Relaxed structures: Cd5SSe4

Biaxial strain was applied to Cd5SSe4 in the (001) plane. Positive strain is tensile. Indices refer to the conventional cell of the ordered crystal (Cm). On the cubic axes of the simpler crystal in which S and Se aren't told apart, (001) is of the type {111}. The atoms and the rest of the lattice relaxed, so that the only stress is the imposed one.

Cd5SSe4 (started in R3m), relaxed in rSCAN (VASP):
{"group": "Cm", "cell": {"a": 7.453, "b": 4.303, "c": 17.755, "beta": 98.05}, "sites": [["Cd", "2a", 0.0978, 0.5, 0.7937], ["Cd", "2a", 0.2019, 0, 0.6063], ["Cd", "2a", 0.301, 0.5, 0.403], ["Cd", "2a", 0.4003, 0, 0.1999], ["Cd", "2a", 0.4988, 0.5, 0.9968], ["S", "2a", 0.0494, 0.5, 0.6487], ["Se", "2a", 0.1517, 0, 0.455], ["Se", "2a", 0.251, 0.5, 0.252], ["Se", "2a", 0.3495, 0, 0.0489], ["Se", "2a", 0.4485, 0.5, 0.8458]]}

Cd5SSe4 (R3m), +1% biaxial strain in the (001) plane, relaxed in PBEsol (VASP):
{"group": "Cm", "cell": {"a": 7.468, "b": 4.312, "c": 17.463, "beta": 98.2}, "sites": [["Cd", "2a", 0.098, 0.5, 0.7943], ["Cd", "2a", 0.2023, 0, 0.6072], ["Cd", "2a", 0.3013, 0.5, 0.4038], ["Cd", "2a", 0.4005, 0, 0.2007], ["Cd", "2a", 0.4991, 0.5, 0.9976], ["S", "2a", 0.0492, 0.5, 0.6478], ["Se", "2a", 0.1515, 0, 0.4543], ["Se", "2a", 0.2507, 0.5, 0.2512], ["Se", "2a", 0.3493, 0, 0.0481], ["Se", "2a", 0.4482, 0.5, 0.845]]}

Cd5SSe4 (R3m), +1% biaxial strain in the (001) plane, relaxed in rSCAN (VASP):
{"group": "Cm", "cell": {"a": 7.53, "b": 4.347, "c": 17.608, "beta": 98.2}, "sites": [["Cd", "2a", 0.098, 0.5, 0.7944], ["Cd", "2a", 0.2023, 0, 0.607], ["Cd", "2a", 0.3011, 0.5, 0.4039], ["Cd", "2a", 0.4006, 0, 0.2007], ["Cd", "2a", 0.4991, 0.5, 0.9976], ["S", "2a", 0.0493, 0.5, 0.648], ["Se", "2a", 0.1513, 0, 0.4542], ["Se", "2a", 0.2507, 0.5, 0.2512], ["Se", "2a", 0.3493, 0, 0.0481], ["Se", "2a", 0.4482, 0.5, 0.845]]}

Cd5SSe4 (R3m), +2% biaxial strain in the (001) plane, relaxed in PBEsol (VASP):
{"group": "Cm", "cell": {"a": 7.542, "b": 4.354, "c": 17.314, "beta": 98.35}, "sites": [["Cd", "2a", 0.0984, 0.5, 0.7951], ["Cd", "2a", 0.2025, 0, 0.6079], ["Cd", "2a", 0.3015, 0.5, 0.4047], ["Cd", "2a", 0.4007, 0, 0.2015], ["Cd", "2a", 0.4994, 0.5, 0.9984], ["S", "2a", 0.0489, 0.5, 0.6471], ["Se", "2a", 0.1511, 0, 0.4534], ["Se", "2a", 0.2503, 0.5, 0.2504], ["Se", "2a", 0.3491, 0, 0.0473], ["Se", "2a", 0.4481, 0.5, 0.8442]]}

Cd5SSe4 (R3m), +2% biaxial strain in the (001) plane, relaxed in rSCAN (VASP):
{"group": "Cm", "cell": {"a": 7.605, "b": 4.391, "c": 17.462, "beta": 98.35}, "sites": [["Cd", "2a", 0.0985, 0.5, 0.7952], ["Cd", "2a", 0.2026, 0, 0.6077], ["Cd", "2a", 0.3014, 0.5, 0.4046], ["Cd", "2a", 0.4005, 0, 0.2015], ["Cd", "2a", 0.4995, 0.5, 0.9984], ["S", "2a", 0.0491, 0.5, 0.6473], ["Se", "2a", 0.151, 0, 0.4534], ["Se", "2a", 0.2501, 0.5, 0.2504], ["Se", "2a", 0.3491, 0, 0.0473], ["Se", "2a", 0.4482, 0.5, 0.8442]]}

Cd5SSe4 (R3m), +3% biaxial strain in the (001) plane, relaxed in PBEsol (VASP):
{"group": "Cm", "cell": {"a": 7.616, "b": 4.397, "c": 17.168, "beta": 98.51}, "sites": [["Cd", "2a", 0.0986, 0.5, 0.7958], ["Cd", "2a", 0.2028, 0, 0.6085], ["Cd", "2a", 0.3017, 0.5, 0.4054], ["Cd", "2a", 0.4008, 0, 0.2023], ["Cd", "2a", 0.4999, 0.5, 0.9992], ["S", "2a", 0.0488, 0.5, 0.6464], ["Se", "2a", 0.1508, 0, 0.4526], ["Se", "2a", 0.2499, 0.5, 0.2496], ["Se", "2a", 0.349, 0, 0.0465], ["Se", "2a", 0.4478, 0.5, 0.8435]]}

Cd5SSe4 (R3m), +3% biaxial strain in the (001) plane, relaxed in rSCAN (VASP):
{"group": "Cm", "cell": {"a": 7.679, "b": 4.434, "c": 17.319, "beta": 98.5}, "sites": [["Cd", "2a", 0.0987, 0.5, 0.7959], ["Cd", "2a", 0.2027, 0, 0.6083], ["Cd", "2a", 0.3016, 0.5, 0.4053], ["Cd", "2a", 0.4008, 0, 0.2023], ["Cd", "2a", 0.4998, 0.5, 0.9992], ["S", "2a", 0.0489, 0.5, 0.6467], ["Se", "2a", 0.1507, 0, 0.4526], ["Se", "2a", 0.2499, 0.5, 0.2496], ["Se", "2a", 0.349, 0, 0.0466], ["Se", "2a", 0.4479, 0.5, 0.8435]]}

Cd5SSe4 (R3m), +3% biaxial strain in the (001) plane, other dimensions held, relaxed in PBEsol (VASP):
{"group": "Cm", "cell": {"a": 7.616, "b": 4.397, "c": 17.623, "beta": 98.28}, "sites": [["Cd", "2a", 0.0006, 0, 0.002], ["Cd", "2a", 0.0997, 0.5, 0.799], ["Cd", "2a", 0.1986, 0, 0.5959], ["Cd", "2a", 0.2977, 0.5, 0.3929], ["Cd", "2a", 0.4018, 0, 0.2052], ["S", "2a", 0.4507, 0, 0.352], ["Se", "2a", 0.0518, 0, 0.1552], ["Se", "2a", 0.1507, 0.5, 0.9523], ["Se", "2a", 0.2498, 0, 0.7492], ["Se", "2a", 0.3488, 0.5, 0.5463]]}

Cd5SSe4 (R3m), +3% biaxial strain in the (001) plane, other dimensions held, relaxed in rSCAN (VASP):
{"group": "Cm", "cell": {"a": 7.679, "b": 4.434, "c": 17.764, "beta": 98.29}, "sites": [["Cd", "2a", 0.0984, 0.5, 0.7949], ["Cd", "2a", 0.2024, 0, 0.607], ["Cd", "2a", 0.3013, 0.5, 0.4041], ["Cd", "2a", 0.4003, 0, 0.201], ["Cd", "2a", 0.4994, 0.5, 0.998], ["S", "2a", 0.0494, 0.5, 0.6481], ["Se", "2a", 0.1511, 0, 0.4536], ["Se", "2a", 0.2502, 0.5, 0.2508], ["Se", "2a", 0.3493, 0, 0.0477], ["Se", "2a", 0.4483, 0.5, 0.8447]]}
